Relaxed structures: Ta3NbC4

Biaxial strain was applied to Ta3NbC4 in the (001) plane. Positive strain is tensile. Indices refer to the conventional cell of the ordered crystal (C2/m). On the cubic axes of the simpler crystal in which Nb and Ta aren't told apart, (001) is of the type {311}. The atoms and the rest of the lattice relaxed, so that the only stress is the imposed one.

Ta3NbC4 (C2/m), relaxed in LDA (SIESTA):
{"group": "C2/m", "cell": {"a": 10.362, "b": 3.122, "c": 5.413, "beta": 100.05}, "sites": [["C", "4i", 0.1256, 0.5, 0.3777], ["C", "4i", 0.1266, 0, 0.873], ["Nb", "2b", 0, 0.5, 0], ["Ta", "2c", 0, 0, 0.5], ["Ta", "4i", 0.2488, 0, 0.2488]]}

Ta3NbC4 (C2/m), +1% biaxial strain in the (001) plane, relaxed in r2SCAN (VASP):
{"group": "C2/m", "cell": {"a": 10.593, "b": 3.191, "c": 5.449, "beta": 100.0}, "sites": [["C", "4i", 0.1256, 0.5, 0.3775], ["C", "4i", 0.1267, 0, 0.8732], ["Nb", "2b", 0, 0.5, 0], ["Ta", "2c", 0, 0, 0.5], ["Ta", "4i", 0.2488, 0, 0.2487]]}

Ta3NbC4 (C2/m), +1% biaxial strain in the (001) plane, relaxed in PBEsol (VASP):
{"group": "C2/m", "cell": {"a": 10.533, "b": 3.172, "c": 5.415, "beta": 99.96}, "sites": [["C", "4i", 0.1254, 0.5, 0.3769], ["C", "4i", 0.1263, 0, 0.8736], ["Nb", "2b", 0, 0.5, 0], ["Ta", "2c", 0, 0, 0.5], ["Ta", "4i", 0.249, 0, 0.2489]]}

Ta3NbC4 (C2/m), +1% biaxial strain in the (001) plane, relaxed in LDA (SIESTA):
{"group": "C2/m", "cell": {"a": 10.466, "b": 3.153, "c": 5.381, "beta": 99.93}, "sites": [["C", "4i", 0.1256, 0.5, 0.3776], ["C", "4i", 0.1267, 0, 0.8731], ["Nb", "2b", 0, 0.5, 0], ["Ta", "2c", 0, 0, 0.5], ["Ta", "4i", 0.2489, 0, 0.249]]}

Ta3NbC4 (C2/m), +2% biaxial strain in the (001) plane, relaxed in r2SCAN (VASP):
{"group": "C2/m", "cell": {"a": 10.698, "b": 3.222, "c": 5.42, "beta": 99.98}, "sites": [["C", "4i", 0.1256, 0.5, 0.3774], ["C", "4i", 0.1269, 0, 0.8732], ["Nb", "2b", 0, 0.5, 0], ["Ta", "2c", 0, 0, 0.5], ["Ta", "4i", 0.249, 0, 0.2489]]}

Ta3NbC4 (C2/m), +2% biaxial strain in the (001) plane, relaxed in PBEsol (VASP):
{"group": "C2/m", "cell": {"a": 10.637, "b": 3.203, "c": 5.384, "beta": 99.87}, "sites": [["C", "4i", 0.1254, 0.5, 0.3768], ["C", "4i", 0.1264, 0, 0.8736], ["Nb", "2b", 0, 0.5, 0], ["Ta", "2c", 0, 0, 0.5], ["Ta", "4i", 0.2491, 0, 0.2491]]}

Ta3NbC4 (C2/m), +2% biaxial strain in the (001) plane, relaxed in LDA (SIESTA):
{"group": "C2/m", "cell": {"a": 10.57, "b": 3.184, "c": 5.35, "beta": 99.84}, "sites": [["C", "4i", 0.1256, 0.5, 0.3775], ["C", "4i", 0.1268, 0, 0.8731], ["Nb", "2b", 0, 0.5, 0], ["Ta", "2c", 0, 0, 0.5], ["Ta", "4i", 0.249, 0, 0.2491]]}

Ta3NbC4 (C2/m), +3% biaxial strain in the (001) plane, relaxed in r2SCAN (VASP):
{"group": "C2/m", "cell": {"a": 10.803, "b": 3.254, "c": 5.392, "beta": 99.99}, "sites": [["C", "4i", 0.1256, 0.5, 0.3774], ["C", "4i", 0.127, 0, 0.8732], ["Nb", "2b", 0, 0.5, 0], ["Ta", "2c", 0, 0, 0.5], ["Ta", "4i", 0.249, 0, 0.249]]}

Ta3NbC4 (C2/m), +3% biaxial strain in the (001) plane, relaxed in PBEsol (VASP):
{"group": "C2/m", "cell": {"a": 10.741, "b": 3.235, "c": 5.355, "beta": 99.8}, "sites": [["C", "4i", 0.1255, 0.5, 0.3768], ["C", "4i", 0.1265, 0, 0.8736], ["Nb", "2b", 0, 0.5, 0], ["Ta", "2c", 0, 0, 0.5], ["Ta", "4i", 0.2491, 0, 0.2492]]}

Ta3NbC4 (C2/m), +3% biaxial strain in the (001) plane, relaxed in LDA (SIESTA):
{"group": "C2/m", "cell": {"a": 10.673, "b": 3.215, "c": 5.321, "beta": 99.77}, "sites": [["C", "4i", 0.1256, 0.5, 0.3774], ["C", "4i", 0.1269, 0, 0.8732], ["Nb", "2b", 0, 0.5, 0], ["Ta", "2c", 0, 0, 0.5], ["Ta", "4i", 0.249, 0, 0.2492]]}

Ta3NbC4 (C2/m), +3% biaxial strain in the (001) plane, other dimensions held, relaxed in r2SCAN (VASP):
{"group": "C2/m", "cell": {"a": 10.803, "b": 3.254, "c": 5.486, "beta": 100.36}, "sites": [["C", "4i", 0.1256, 0.5, 0.3776], ["C", "4i", 0.1271, 0, 0.873], ["Nb", "2b", 0, 0.5, 0], ["Ta", "2c", 0, 0, 0.5], ["Ta", "4i", 0.2489, 0, 0.2488]]}

Ta3NbC4 (C2/m), +3% biaxial strain in the (001) plane, other dimensions held, relaxed in PBEsol (VASP):
{"group": "C2/m", "cell": {"a": 10.741, "b": 3.235, "c": 5.452, "beta": 100.35}, "sites": [["C", "4i", 0.1255, 0.5, 0.377], ["C", "4i", 0.1266, 0, 0.8734], ["Nb", "2b", 0, 0.5, 0], ["Ta", "2c", 0, 0, 0.5], ["Ta", "4i", 0.249, 0, 0.249]]}

Ta3NbC4 (C2/m), +3% biaxial strain in the (001) plane, other dimensions held, relaxed in LDA (SIESTA):
{"group": "C2/m", "cell": {"a": 10.673, "b": 3.215, "c": 5.418, "beta": 100.34}, "sites": [["C", "4i", 0.1256, 0.5, 0.3777], ["C", "4i", 0.1271, 0, 0.8729], ["Nb", "2b", 0, 0.5, 0], ["Ta", "2c", 0, 0, 0.5], ["Ta", "4i", 0.249, 0, 0.2491]]}
